Relaxed structures: Al2AsSb

Films of Al2AsSb with (100) faces were cut to different thicknesses. Each has the bulk's composition, and bare surfaces. Indices refer to the conventional cell of the ordered crystal (P-4m2). The in-plane lattice was held at the bulk's, and all atoms relaxed.

The (100) surface of Al2AsSb (P-4m2), 6.4 Å film, relaxed in PBE (VASP):
12
Lattice="4.236 0 0 0 11.9296 0 0 0 17.236" pbc="T T F"
Sb 2.118 10.264 6.157
As 2.118 4.594 6.359
Al 0 11.648 6.917
Al 0 5.758 6.987
Sb 0 1.801 8.618
Al 2.118 3.484 8.618
As 0 7.626 8.618
Al 2.118 9.056 8.618
Al 0 5.758 10.249
Al 0 11.648 10.319
As 2.118 4.594 10.877
Sb 2.118 10.264 11.079

The (100) surface of Al2AsSb (P-4m2), 10.6 Å film, relaxed in PBE (VASP):
20
Lattice="4.236 0 0 0 11.9296 0 0 0 21.472" pbc="T T F"
Sb 2.118 10.192 6.12
As 2.118 4.563 6.415
Al 0 11.527 6.961
Al 0 5.664 7.118
Al 2.118 8.912 8.509
Sb 0 1.715 8.568
Al 2.118 3.346 8.583
As 0 7.538 8.686
Al 0 0.126 10.736
As 2.118 4.676 10.736
Al 0 6.095 10.736
Sb 2.118 10.435 10.736
As 0 7.538 12.786
Sb 0 1.715 12.904
Al 2.118 3.346 12.889
Al 2.118 8.912 12.963
Al 0 5.664 14.354
Al 0 11.527 14.511
As 2.118 4.563 15.057
Sb 2.118 10.192 15.352

The (100) surface of Al2AsSb (P-4m2), 14.8 Å film, relaxed in PBE (VASP):
28
Lattice="4.236 0 0 0 11.9296 0 0 0 25.7079" pbc="T T F"
Sb 2.118 10.149 6.099
As 2.118 4.545 6.434
Al 0 11.489 6.939
Al 0 5.638 7.15
Al 2.118 8.868 8.487
Sb 0 1.674 8.554
Al 2.118 3.307 8.59
As 0 7.503 8.73
Al 0 0.087 10.722
As 2.118 4.656 10.743
Sb 2.118 10.406 10.692
Al 0 6.052 10.785
Sb 0 1.687 12.854
Al 2.118 3.297 12.854
As 0 7.445 12.854
Al 2.118 8.824 12.854
Al 0 6.052 14.923
Al 0 0.087 14.986
As 2.118 4.656 14.965
Sb 2.118 10.406 15.016
As 0 7.503 16.978
Al 2.118 3.307 17.118
Sb 0 1.674 17.154
Al 2.118 8.868 17.221
Al 0 5.638 18.558
Al 0 11.489 18.769
As 2.118 4.545 19.274
Sb 2.118 10.149 19.609

The (100) surface of Al2AsSb (P-4m2), 19.1 Å film, relaxed in PBE (VASP):
36
Lattice="4.236 0 0 0 11.9296 0 0 0 29.9439" pbc="T T F"
Sb 2.118 10.124 6.095
As 2.118 4.533 6.445
Al 0 11.465 6.935
Al 0 5.622 7.165
Sb 0 1.656 8.545
Al 2.118 8.846 8.485
Al 2.118 3.289 8.597
As 0 7.484 8.751
Al 0 0.073 10.714
Sb 2.118 10.391 10.68
As 2.118 4.637 10.754
Al 0 6.031 10.808
Sb 0 1.668 12.849
Al 2.118 8.795 12.829
Al 2.118 3.277 12.865
As 0 7.418 12.885
Al 0 0.059 14.972
As 2.118 4.659 14.972
Al 0 6.03 14.972
Sb 2.118 10.386 14.972
Sb 0 1.668 17.094
Al 2.118 3.277 17.079
As 0 7.418 17.059
Al 2.118 8.795 17.115
Al 0 6.031 19.136
Al 0 0.073 19.23
As 2.118 4.637 19.19
Sb 2.118 10.391 19.264
As 0 7.484 21.193
Al 2.118 3.289 21.347
Sb 0 1.656 21.399
Al 2.118 8.846 21.459
Al 0 5.622 22.779
Al 0 11.465 23.009
As 2.118 4.533 23.499
Sb 2.118 10.124 23.849
